Relaxed structures: SiC

In SiC, one Si atom in 20 (site 2 of 5) was replaced by Mn, Ag or Au. All runs used one cell of 40 atoms, in which the atoms and the lattice relaxed.

SiC (R3m), relaxed in HISS:
{"group": "R3m", "cell": {"a": 3.059, "c": 37.525}, "sites": [["C", "3a", 0, 0, 0.2165], ["C", "3a", 0, 0, 0.4164], ["C", "3a", 0, 0, 0.6832], ["C", "3a", 0, 0, 0.8166], ["C", "3a", 0, 0, 0.95], ["Si", "3a", 0, 0, 0.2666], ["Si", "3a", 0, 0, 0.4666], ["Si", "3a", 0, 0, 0.7333], ["Si", "3a", 0, 0, 0.8666], ["Si", "3a", 0, 0, 0]]}

Mn substituting for Si (site 2 of 5) in SiC (R3m), 1 in 20, spin-polarized, relaxed in r2SCAN:
{"group": "R3m", "cell": {"a": 6.171, "c": 37.855}, "sites": [["C", "3a", 0, 0, 0.0836], ["C", "3a", 0, 0, 0.2835], ["C", "3a", 0, 0, 0.5502], ["C", "3a", 0, 0, 0.685], ["C", "3a", 0, 0, 0.8167], ["C", "9b", 0.0005, 0.5003, 0.0837], ["C", "9b", 0.1668, 0.3335, 0.0169], ["C", "9b", 0.1668, 0.3335, 0.15], ["C", "9b", 0.1671, 0.3342, 0.883], ["C", "9b", 0.1737, 0.3475, 0.6162], ["Mn", "3a", 0, 0, 0.6328], ["Si", "3a", 0, 0, 0.0335], ["Si", "3a", 0, 0, 0.2332], ["Si", "3a", 0, 0, 0.5], ["Si", "3a", 0, 0, 0.7667], ["Si", "9b", 0.0007, 0.5004, 0.0336], ["Si", "9b", 0.1668, 0.3335, 0.1001], ["Si", "9b", 0.1668, 0.3336, 0.8332], ["Si", "9b", 0.1675, 0.335, 0.9671], ["Si", "9b", 0.1678, 0.3357, 0.5665]]}

Mn substituting for Si (site 2 of 5) in SiC (R3m), 1 in 20, spin-polarized, relaxed in PBEsol:
{"group": "R3m", "cell": {"a": 6.168, "c": 37.815}, "sites": [["C", "3a", 0, 0, 0.0836], ["C", "3a", 0, 0, 0.2835], ["C", "3a", 0, 0, 0.5501], ["C", "3a", 0, 0, 0.6843], ["C", "3a", 0, 0, 0.8167], ["C", "9b", 0.0002, 0.5001, 0.0836], ["C", "9b", 0.1667, 0.3334, 0.0169], ["C", "9b", 0.1667, 0.3335, 0.15], ["C", "9b", 0.1671, 0.3341, 0.8831], ["C", "9b", 0.1717, 0.3434, 0.6165], ["Mn", "3a", 0, 0, 0.6328], ["Si", "3a", 0, 0, 0.0335], ["Si", "3a", 0, 0, 0.2333], ["Si", "3a", 0, 0, 0.4999], ["Si", "3a", 0, 0, 0.7667], ["Si", "9b", 0.0006, 0.5003, 0.0334], ["Si", "9b", 0.1667, 0.3335, 0.1001], ["Si", "9b", 0.1668, 0.3336, 0.8332], ["Si", "9b", 0.1675, 0.335, 0.5666], ["Si", "9b", 0.1677, 0.3355, 0.9672]]}

Mn substituting for Si (site 2 of 5) in SiC (R3m), 1 in 20, spin-polarized, relaxed in HSE06:
{"group": "R3m", "cell": {"a": 6.164, "c": 37.821}, "sites": [["C", "3a", 0, 0, 0.1833], ["C", "3a", 0, 0, 0.3144], ["C", "3a", 0, 0, 0.4497], ["C", "3a", 0, 0, 0.7165], ["C", "3a", 0, 0, 0.9163], ["C", "9b", 0.0002, 0.5001, 0.1833], ["C", "9b", 0.0002, 0.5001, 0.3164], ["C", "9b", 0.0011, 0.5005, 0.4504], ["C", "9b", 0.0173, 0.5087, 0.7173], ["C", "9b", 0.167, 0.3341, 0.2495], ["Mn", "3a", 0, 0, 0.3672], ["Si", "3a", 0, 0, 0.2333], ["Si", "3a", 0, 0, 0.5], ["Si", "3a", 0, 0, 0.7668], ["Si", "3a", 0, 0, 0.9664], ["Si", "9b", 0.0003, 0.5001, 0.2332], ["Si", "9b", 0.0004, 0.5002, 0.5002], ["Si", "9b", 0.0018, 0.5009, 0.3662], ["Si", "9b", 0.0029, 0.5015, 0.767], ["Si", "9b", 0.1671, 0.3343, 0.2996]]}

Mn substituting for Si (site 2 of 5) in SiC (R3m), 1 in 20, spin-polarized, relaxed in HISS:
{"group": "R3m", "cell": {"a": 6.138, "c": 37.669}, "sites": [["C", "3a", 0, 0, 0.0837], ["C", "3a", 0, 0, 0.2835], ["C", "3a", 0, 0, 0.5503], ["C", "3a", 0, 0, 0.6861], ["C", "3a", 0, 0, 0.8166], ["C", "9b", 0.001, 0.5005, 0.0839], ["C", "9b", 0.1668, 0.3336, 0.1501], ["C", "9b", 0.1668, 0.3336, 0.017], ["C", "9b", 0.1672, 0.3345, 0.8828], ["C", "9b", 0.1769, 0.3538, 0.6158], ["Mn", "3a", 0, 0, 0.6327], ["Si", "3a", 0, 0, 0.0336], ["Si", "3a", 0, 0, 0.2331], ["Si", "3a", 0, 0, 0.5], ["Si", "3a", 0, 0, 0.7667], ["Si", "9b", 0.0011, 0.5005, 0.0338], ["Si", "9b", 0.1668, 0.3337, 0.1002], ["Si", "9b", 0.1669, 0.3337, 0.8331], ["Si", "9b", 0.1675, 0.3351, 0.9671], ["Si", "9b", 0.1684, 0.3367, 0.5662]]}

Ag substituting for Si (site 2 of 5) in SiC (R3m), 1 in 20, spin-polarized, relaxed in r2SCAN:
{"group": "R3m", "cell": {"a": 6.184, "c": 38.204}, "sites": [["Ag", "3a", 0, 0, 0.3649], ["C", "3a", 0, 0, 0.1836], ["C", "3a", 0, 0, 0.3093], ["C", "3a", 0, 0, 0.4499], ["C", "3a", 0, 0, 0.717], ["C", "3a", 0, 0, 0.9163], ["C", "9b", 0.0005, 0.5002, 0.3164], ["C", "9b", 0.0019, 0.5009, 0.4513], ["C", "9b", 0.0392, 0.5196, 0.7191], ["C", "9b", "1/6", "1/3", 0.5167], ["C", "9b", 0.1683, 0.3365, 0.2489], ["Si", "3a", 0, 0, 0.2334], ["Si", "3a", 0, 0, 0.5002], ["Si", "3a", 0, 0, 0.7675], ["Si", "3a", 0, 0, 0.9663], ["Si", "9b", 0.0006, 0.5003, 0.2328], ["Si", "9b", 0.0006, 0.5003, 0.5006], ["Si", "9b", 0.0035, 0.5017, 0.3661], ["Si", "9b", 0.0053, 0.5027, 0.7679], ["Si", "9b", 0.1678, 0.3355, 0.2987]]}

Ag substituting for Si (site 2 of 5) in SiC (R3m), 1 in 20, spin-polarized, relaxed in PBEsol:
{"group": "R3m", "cell": {"a": 6.18, "c": 38.202}, "sites": [["Ag", "3a", 0, 0, 0.6354], ["C", "3a", 0, 0, 0.0837], ["C", "3a", 0, 0, 0.283], ["C", "3a", 0, 0, 0.55], ["C", "3a", 0, 0, 0.6905], ["C", "3a", 0, 0, 0.8164], ["C", "9b", 0.0032, 0.5016, 0.0844], ["C", "9b", 0.1667, 0.3333, 0.1499], ["C", "9b", 0.1669, 0.3338, 0.017], ["C", "9b", 0.1677, 0.3354, 0.8821], ["C", "9b", 0.185, 0.3699, 0.6143], ["Si", "3a", 0, 0, 0.0337], ["Si", "3a", 0, 0, 0.2326], ["Si", "3a", 0, 0, 0.4997], ["Si", "3a", 0, 0, 0.7665], ["Si", "9b", 0.0023, 0.5011, 0.0346], ["Si", "9b", 0.1669, 0.3339, 0.1005], ["Si", "9b", 0.167, 0.3339, 0.8327], ["Si", "9b", 0.1686, 0.3373, 0.9674], ["Si", "9b", 0.1692, 0.3384, 0.5654]]}

Au substituting for Si (site 2 of 5) in SiC (R3m), 1 in 20, spin-polarized, relaxed in r2SCAN:
{"group": "R3m", "cell": {"a": 6.185, "c": 38.224}, "sites": [["Au", "3a", 0, 0, 0.3643], ["C", "3a", 0, 0, 0.1836], ["C", "3a", 0, 0, 0.3092], ["C", "3a", 0, 0, 0.45], ["C", "3a", 0, 0, 0.717], ["C", "3a", 0, 0, 0.9163], ["C", "9b", 0.0003, 0.5002, 0.3164], ["C", "9b", 0.0019, 0.5009, 0.4513], ["C", "9b", 0.0354, 0.5177, 0.719], ["C", "9b", 0.1667, 0.3334, 0.5167], ["C", "9b", 0.1682, 0.3365, 0.2489], ["Si", "3a", 0, 0, 0.2333], ["Si", "3a", 0, 0, 0.5003], ["Si", "3a", 0, 0, 0.7675], ["Si", "3a", 0, 0, 0.9663], ["Si", "9b", 0.0005, 0.5002, 0.2328], ["Si", "9b", 0.0007, 0.5004, 0.5006], ["Si", "9b", 0.0032, 0.5016, 0.3662], ["Si", "9b", 0.005, 0.5025, 0.768], ["Si", "9b", 0.1683, 0.3366, 0.2986]]}

Au substituting for Si (site 2 of 5) in SiC (R3m), 1 in 20, spin-polarized, relaxed in PBEsol:
{"group": "R3m", "cell": {"a": 6.18, "c": 38.23}, "sites": [["Au", "3a", 0, 0, 0.3638], ["C", "3a", 0, 0, 0.1836], ["C", "3a", 0, 0, 0.3093], ["C", "3a", 0, 0, 0.4501], ["C", "3a", 0, 0, 0.7171], ["C", "3a", 0, 0, 0.9163], ["C", "9b", 0.0003, 0.5002, 0.3164], ["C", "9b", 0.002, 0.501, 0.4513], ["C", "9b", 0.0324, 0.5162, 0.719], ["C", "9b", 0.1667, 0.3334, 0.5168], ["C", "9b", 0.1683, 0.3366, 0.2489], ["Si", "3a", 0, 0, 0.2334], ["Si", "3a", 0, 0, 0.5003], ["Si", "3a", 0, 0, 0.7675], ["Si", "3a", 0, 0, 0.9663], ["Si", "9b", 0.0004, 0.5002, 0.2328], ["Si", "9b", 0.0007, 0.5003, 0.5006], ["Si", "9b", 0.0037, 0.5019, 0.3661], ["Si", "9b", 0.0048, 0.5024, 0.768], ["Si", "9b", 0.1684, 0.3368, 0.2986]]}
